Relaxed structures: Mg2HfZrRh4

One point defect at a time was put into Mg2HfZrRh4: Mg vacancy (site 1 of 2); Rh vacancy. The perfect cell has 32 atoms. Its lattice was held, and the atoms relaxed.

A neutral Mg vacancy (site 1 of 2) in Mg2HfZrRh4 (P4/mmm), 32-atom cell, relaxed in r2SCAN:
{"group": "I4/mmm", "cell": {"a": 8.976, "c": 12.697}, "sites": [["Hf", "4d", 0, 0.5, 0.25], ["Hf", "4e", 0, 0, 0.2468], ["Mg", "2b", 0, 0, 0.5], ["Mg", "4c", 0, 0.5, 0], ["Mg", "8f", 0.25, 0.25, 0.25], ["Rh", "16n", 0, 0.2494, 0.3746], ["Rh", "16n", 0, 0.2496, 0.126], ["Zr", "8h", 0.2457, 0.2457, 0]]}

A neutral Mg vacancy (site 1 of 2) in Mg2HfZrRh4 (P4/mmm), 32-atom cell, relaxed in PBEsol:
{"group": "I4/mmm", "cell": {"a": 8.927, "c": 12.637}, "sites": [["Hf", "4d", 0, 0.5, 0.25], ["Hf", "4e", 0, 0, 0.247], ["Mg", "2b", 0, 0, 0.5], ["Mg", "4c", 0, 0.5, 0], ["Mg", "8f", 0.25, 0.25, 0.25], ["Rh", "16n", 0, 0.2488, 0.1254], ["Rh", "16n", 0, 0.2495, 0.3746], ["Zr", "8h", 0.2459, 0.2459, 0]]}

A neutral Rh vacancy in Mg2HfZrRh4 (P4/mmm), 32-atom cell, relaxed in r2SCAN:
{"group": "Imm2", "cell": {"a": 8.976, "b": 8.976, "c": 12.697}, "sites": [["Hf", "4c", 0.2465, 0, 0.4981], ["Hf", "4c", 0.2496, 0, 0.9997], ["Mg", "4c", 0.2481, 0.5, 0.2493], ["Mg", "4c", 0.2487, 0, 0.2509], ["Mg", "4d", 0, 0.2475, 0.4989], ["Mg", "4d", 0, 0.2512, 0.0008], ["Rh", "2a", 0, 0, 0.1229], ["Rh", "2a", 0, 0, 0.625], ["Rh", "2a", 0, 0, 0.8758], ["Rh", "2b", 0, 0.5, 0.124], ["Rh", "2b", 0, 0.5, 0.3758], ["Rh", "2b", 0, 0.5, 0.6238], ["Rh", "2b", 0, 0.5, 0.8761], ["Rh", "8e", 0.2488, 0.2489, 0.876], ["Rh", "8e", 0.2499, 0.2502, 0.1239], ["Zr", "4d", 0, 0.2445, 0.2527], ["Zr", "4d", 0, 0.2491, 0.7503]]}

A neutral Rh vacancy in Mg2HfZrRh4 (P4/mmm), 32-atom cell, relaxed in PBEsol:
{"group": "Imm2", "cell": {"a": 8.927, "b": 8.927, "c": 12.637}, "sites": [["Hf", "4c", 0.2467, 0, 0.4983], ["Hf", "4c", 0.2498, 0, 0.9998], ["Mg", "4c", 0.2472, 0, 0.2516], ["Mg", "4c", 0.2485, 0.5, 0.2494], ["Mg", "4d", 0, 0.2462, 0.4983], ["Mg", "4d", 0, 0.251, 0.0007], ["Rh", "2a", 0, 0, 0.1227], ["Rh", "2a", 0, 0, 0.6256], ["Rh", "2a", 0, 0, 0.8756], ["Rh", "2b", 0, 0.5, 0.1242], ["Rh", "2b", 0, 0.5, 0.3756], ["Rh", "2b", 0, 0.5, 0.624], ["Rh", "2b", 0, 0.5, 0.8759], ["Rh", "8e", 0.2485, 0.2485, 0.8758], ["Rh", "8e", 0.2499, 0.2502, 0.1241], ["Zr", "4d", 0, 0.245, 0.2525], ["Zr", "4d", 0, 0.2494, 0.7501]]}
